MoZn2Ga (P4/mmm)

This crystal was built from VZn2Ga (P4/mmm) by replacing V by Mo.

The geometry is from r2SCAN (our DFT code, 500 eV cutoff) under symmetry constraints. Values from the hybrid HSE06 (our DFT code) follow a separate relaxation.

Computing times, on virtual CPUs of a shared AMD EPYC server
Method | k-points | One run
r2SCAN (our DFT code) | 11×11×10 | 31 s on 1 CPU
SCAN (GPAW) | 11×11×10 | not given
HSE06 (our DFT code) | 9×9×8 | 24 s on 4 CPUs
HSE12s+SOC (our DFT code) | 9×9×8 | 1.8 min on 12 CPUs
RPA@r2SCAN (VASP) | n/a | not given
PBEsol+DMFT (w2dynamics) | 16×16×14 | not given
One run is the wall time to compute the 4-atom cell from scratch, at fixed geometry with those k-points, plus any analysis of its bands, orbitals and charges, which differs between methods. The RPA's time for a cell covers about twenty starts of its program, on the primitive cell and several k-meshes, which count as one run. DMFT's k-points and times are for primitive cells, which can have fewer atoms, and one run covers its bands and all the iterations of its loop.

The plasma energy is the unscreened one, from the bands' slopes on the Fermi surface, which was sampled on a fine grid of its own, and not on the k-mesh. It is not the plasmon's energy, which is shifted by transitions between bands. Among metals that have been measured, Drude fits to optical data mostly come within 10% of such values for simple and noble metals. They are up to about 40% lower for transition metals and their compounds, and lower still for strongly correlated ones. The mean over directions is a root mean square. The resistivity is only the part that phonons cause in a perfect, ordered crystal, by the Boltzmann equation with harmonic phonons and no thermal expansion. In tests, half of 74 compounds measured 1.1 to 2 times r2SCAN's value, or 1.2 to 2.1 times PBEsol's, in part from their defects. A quarter measured more, carbides often several times as much, and a few about a third less than was computed. The mean over directions is the inverse of the mean conductivity, and is near a polycrystal's value. HSE06 tends to make a metal's bands too wide and its moments too large, so a GGA is often nearer to measurement.

Formation energy (eV/atom): r2SCAN gives −0.042, HSE06 gives −0.020
Volume per atom (Å³): r2SCAN gives 14.27, HSE06 gives 14.43
Resistivity from phonons at 300 K (mean over directions), in μΩ cm: r2SCAN gives 38.29
Drude plasma energy (mean over directions), in eV: r2SCAN gives 4.88

It has no band gap in r2SCAN, and the states at the Fermi level are mainly Mo d. It has none in HSE06 or HSE12s+SOC either. VdW-DF2 in the program VASP disagrees on the volume per atom, giving 16.05 Å³. Dynamical mean-field theory (PBEsol+DMFT in w2dynamics; U = 3.2 eV and J = 0.53 eV on Mo d) describes the paramagnet at 600 K. Such results depend on U and J. The paramagnet is a Fermi liquid. It has a mass enhancement of 1.3 and no large unscreened d moment.

At 0 K, r2SCAN finds no imaginary vibration in a supercell of 192 atoms, though the machine-learned potential PET-OMat-S finds it unstable, with imaginary vibration in a supercell of 32 atoms (down to 53i cm⁻¹). The RPA's numerical error is about 5 meV per atom in a crystal with a clear gap and 15 in one without, or at times three times that, so it doesn't resolve smaller differences. In RPA@r2SCAN (VASP), at the r2SCAN geometry, this crystal's formation energy from the elements is −0.066 eV/atom.

The crystal is tetragonal (P4/mmm). Its primitive cell in JSON:
{"lattice_angstrom": [[3.7716, 0.0, 0.0], [0.0, 3.7716, 0.0], [0.0, 0.0, 4.0116]], "species": ["Mo", "Zn", "Zn", "Ga"], "fractional": [[0.0, 0.0, 0.0], [0.0, 0.5, 0.5], [0.5, 0.0, 0.5], [0.5, 0.5, 0.0]]}